CaFe2OS2 (Pmmn)

This crystal was derived from BaFe2OS2 (Pmmn) by replacing Ba by Ca.

Method
Structure relaxed by PBEsol in the program Quantum ESPRESSO. Also run on that structure: SCAN (VASP) and LDA (VASP). Relaxed separately: the machine-learned potential SevenNet-0.

Computing times, on virtual CPUs of a shared server
Method | k-points | One run
PBEsol (Quantum ESPRESSO) | 8×3×5 | 3.7 min on 8 CPUs
LDA (VASP) | 8×3×5 | not given
SCAN (VASP) | 8×3×5 | not given
SevenNet-0 | n/a | under 1 s on 1 CPU
One run is the wall time to compute the 12-atom cell from scratch, at fixed geometry with those k-points, plus any analysis of its bands, orbitals and charges, which differs between methods.

The density of states is a broadened average over interpolated bands, and can be 20% or more from the value at the Fermi level itself. The formation energy's elemental references include the S8 molecule. The spins were started parallel, and another order may lie lower.

Structure
{"space_group": "Pmmn (No. 59, origin choice 1)", "abc_angstrom": [3.542, 9.111, 6.133], "angles": [90, 90, 90], "sites": [["O", "2a", 0, 0, 0.7426], ["S", "4e", 0, 0.1919, 0.257], ["Fe", "4e", 0, 0.1822, 0.8885], ["Ca", "2b", 0, 0.5, 0.4881]]}

Stability
At 0 K, SevenNet-0 finds it unstable, with imaginary vibration at the zone centre (down to 25i cm⁻¹).

Properties
Property | Method and value
Formation energy (eV/atom) | PBEsol gives −1.193
Spin moment per atom (μB) | PBEsol gives 1.11, SCAN gives 1.33, LDA gives 0.96
Volume per atom (Å³) | PBEsol gives 16.50, SevenNet-0 gives 19.23
Density of states within 0.4 eV of E_F (states/eV per atom) | PBEsol gives 0.66, SCAN gives 0.34, LDA gives 0.87

It has no band gap in PBEsol, and the states at the Fermi level are mainly Fe d.